Sc3Ni4Si4 (Immm)

The starting structure is Materials Project mp-1103076.

VASP relaxed the atoms and the lattice in PBE, with PBE PAW potentials (Si, Sc_sv, Ni_pv), a 520 eV cutoff, Gaussian smearing of 0.1 eV and 7×7×7 k-points along the computed cell's own vectors. The spins are collinear and spin–orbit coupling is left out, so no moment has an orbital part. An atom's moment is the part within a sphere round it, so the atoms' moments needn't add up to the cell's.

Computing times, on virtual CPUs of a shared Intel Xeon server
Method | k-points | Work | Runs | Total CPU time
PBE (VASP) | 7×7×7 | 1 cell of 11 atoms, relaxed | 6 | 4.2 h
A total includes any relaxation, mostly from another method's geometry, and further runs for band edges, spin states, other properties or references, whose cells and meshes can differ.

The PBE formation energy is against the pure elements, each relaxed by the same method, and has no fitted corrections. In a test on known compounds, such values lay typically 0.05 eV per atom from measured enthalpies, and over 0.18 in one case of ten. It doesn't show whether the crystal is stable against other compounds.

The crystal is orthorhombic, Immm (No. 71), with a = 3.848 Å, b = 6.470 Å, c = 12.638 Å. These and the sites are of the conventional cell, and the computed one has 11 atoms.

Element | Site | Position | Spin moment in PBE (μB)
Si | 4j | 0, 1/2, 0.2199 | 0.00
Si | 4h | 1/2, 0.1898, 0 | 0.00
Sc | 2d | 0, 1/2, 0 | 0.00
Sc | 4i | 0, 0, 0.1253 | 0.00
Ni | 8l | 0, 0.1965, 0.3233 | 0.00

Net spin moment of the 11-atom cell: PBE gives 0.00 μB
Formation energy: PBE gives −0.848 eV/atom
Volume: PBE gives 14.30 Å³ per atom

In PBE the state given has no atom with a moment of 0.1 μB or more, and no gap or one of under 0.1 eV. Its spins started with sizes of 1.5 μB on Ni. The crystal was first relaxed from a start with parallel spins, and two other patterns of signs were then tried at that geometry. Both ended with much the same moments as the first. An order that wasn't tried may lie lower. The relaxation kept the symmetry of the atoms and their starting spins. Any distortions of under 0.02 Å were then averaged out.